Relaxed structures: CdZn4Te5

One point defect at a time was put into CdZn4Te5: Zn vacancy (site 3 of 4); Cd-on-Zn antisite (site 3 of 4). The perfect cell has 30 atoms. Its lattice was held, and the atoms relaxed.

A neutral Zn vacancy (site 3 of 4) in CdZn4Te5 (Cm), 30-atom cell, spin-polarized, relaxed in PBEsol (VASP):
29
Lattice="0 7.5251 0 6.5169 3.7625 0 -2.1723 -1.2542 -17.8259" pbc="T T T"
Te -0.007 5.012 -16.694
Te 4.342 5.024 -16.698
Te 2.177 8.773 -16.698
Zn -0.057 4.984 -14.021
Zn 4.344 5.084 -14.026
Zn 2.23 8.745 -14.026
Te -0.001 0.001 -13.241
Te 2.173 3.761 -13.241
Te 4.343 7.524 -13.062
Zn -0.003 0.004 -10.543
Zn 2.175 3.758 -10.543
Te -0.112 2.575 -9.889
Te 2.277 6.331 -9.89
Te 4.346 9.903 -9.889
Zn 0.009 2.506 -7.284
Zn 4.347 2.517 -7.284
Zn 2.169 6.269 -7.281
Te -0.001 5.016 -6.374
Te 4.347 5.021 -6.376
Te 2.177 8.779 -6.376
Zn 2.171 1.256 -3.742
Zn 0.003 5.018 -3.737
Zn 4.346 5.015 -3.742
Te 0.001 0.002 -2.856
Te 2.174 3.762 -2.856
Te 4.343 7.524 -2.861
Cd 4.34 7.522 -0.051
Cd 0 0.002 -0.047
Cd 2.174 3.761 -0.047

A neutral Cd-on-Zn antisite (site 3 of 4) in CdZn4Te5 (Cm), 30-atom cell, relaxed in PBEsol (VASP):
30
Lattice="0 7.5251 0 6.5169 3.7625 0 -2.1723 -1.2542 -17.8259" pbc="T T T"
Te 2.158 1.266 -16.766
Te 0.008 5.021 -16.767
Te 4.348 4.999 -16.766
Zn 2.151 1.266 -14.152
Zn 0.016 5.026 -14.154
Zn 4.344 4.992 -14.152
Te 4.342 7.523 -13.421
Te 2.171 3.763 -13.285
Te 0 7.523 -13.285
Zn 0 -0.001 -10.661
Zn 2.172 3.763 -10.661
Cd 4.345 7.525 -10.646
Te 0.106 2.447 -9.747
Te 4.344 2.631 -9.747
Te 2.067 6.21 -9.746
Zn 0.02 2.498 -7.131
Zn 4.345 2.531 -7.131
Zn 2.158 6.263 -7.13
Te -0.013 5.009 -6.304
Te 4.347 5.034 -6.297
Te 2.189 8.772 -6.297
Zn -0.007 5.012 -3.686
Zn 4.345 5.024 -3.676
Zn 2.179 8.776 -3.676
Te 2.17 3.764 -2.854
Te 0 7.522 -2.854
Te 4.347 7.527 -2.831
Cd 2.16 3.768 -0.073
Cd -0.001 7.512 -0.073
Cd 4.356 7.532 -0.051
